GaB4N4Sb (Imm2)

GaB4N4Sb was modelled from GaB4P4Sb (Imm2; itself made from BP by substitution) by replacing P by N.

How was it computed?
The geometry is from r2SCAN (our DFT code, 500 eV cutoff) under symmetry constraints. Values from the hybrid HSE06 (our DFT code) and PBEsol (our DFT code) follow a separate relaxation.

Computing times, on virtual CPUs of a shared AMD EPYC server
Method | k-points | One run
r2SCAN (our DFT code) | 11×11×11 | 2.6 min on 1 CPU
PBEsol (our DFT code) | 11×11×11 | 79 s on 1 CPU
r2SCAN+SOC (our DFT code) | 11×11×11 | 2.1 min on 2 CPUs
HSE06 (our DFT code) | 10×10×10 | 89 s on 8 CPUs
HISS (our DFT code) | 10×10×10 | 1.7 min on 8 CPUs
RPA@r2SCAN (VASP) | n/a | not given
One run is the wall time to compute the 10-atom cell from scratch, at fixed geometry with those k-points, plus any analysis of its bands, orbitals and charges, which differs between methods. The RPA's time for a cell covers about twenty starts of its program, on the primitive cell and several k-meshes, which count as one run.

An atom moved by 1.0 Å as the cell relaxed, so its bonds may not be those that it was built with. The cell's proportions changed by 30% as it relaxed. A machine-learned potential finds that this structure, once disturbed, distorts and gains at least 195 meV per atom. HSE06 tends to make a metal's bands too wide and its moments too large, so a GGA is often nearer to measurement. The density of states is a broadened average over interpolated bands, and can be 20% or more from the value at the Fermi level itself.

What does the calculation predict?
Method | Formation energy (eV/atom) | Volume per atom (Å³) | Density of states at E_F (states/eV per atom) | Highest phonon at Γ (cm⁻¹)
r2SCAN | −0.210 | 9.31 | 0.13 | 1105
HSE06 | −0.144 | 9.19 | 0.10 | n/a
PBEsol | −0.263 | 9.22 | 0.13 | n/a

It has no band gap in r2SCAN. It has none in HSE06 or HISS either. Local-orbital LDA in the program CP2K disagrees on the formation energy, giving −0.460 eV/atom.

What is known of its stability?
At 0 K, r2SCAN finds it unstable, with imaginary vibration at the zone centre (down to 76i cm⁻¹). The RPA's numerical error is about 5 meV per atom in a crystal with a clear gap and 15 in one without, or at times three times that, so it doesn't resolve smaller differences. In RPA@r2SCAN (VASP), at the r2SCAN geometry, this crystal's formation energy from the elements is −0.202 eV/atom.

Where are the atoms?
The crystal is orthorhombic (Imm2). Its primitive cell in extended XYZ format, in Å:
10
Lattice="2.6999 0 0 0 0 -2.7038 1.35 12.7506 1.3519" pbc="T T T"
B 1.35 1.497 -1.352
B 2.7 6.462 0
B 1.35 8.186 -1.352
B 2.7 9.954 0
N 1.35 7.293 0
N 2.7 9.057 -1.352
N 1.35 10.798 0
N 1.35 0.718 0
Ga 1.35 12.118 -1.352
Sb 2.7 4.048 -1.352